Relaxed structures: CdSe

In CdSe, every Se atom was replaced by S or Te. Each began in the structure of CdSe, and the atoms and the lattice relaxed within its symmetry.

CdSe (P63mc), relaxed in revPBE+D3(BJ) (SIESTA):
{"group": "P6_3mc", "cell": {"a": 4.324, "c": 7.061}, "sites": [["Cd", "2b", "1/3", "2/3", 0.0003], ["Se", "2b", "1/3", "2/3", 0.3756]]}

CdS (P63mc), held on the lattice of CdSe, relaxed in r2SCAN+D3(BJ) (GPAW):
{"group": "P6_3mc", "cell": {"a": 4.313, "c": 7.038}, "sites": [["Cd", "2b", "1/3", "2/3", 0.9997], ["S", "2b", "1/3", "2/3", 0.3761]]}

CdS (P63mc), held on the lattice of CdSe, relaxed in revPBE+D3(BJ) (SIESTA):
{"group": "P6_3mc", "cell": {"a": 4.324, "c": 7.062}, "sites": [["Cd", "2b", "1/3", "2/3", 0.9999], ["S", "2b", "1/3", "2/3", 0.3759]]}
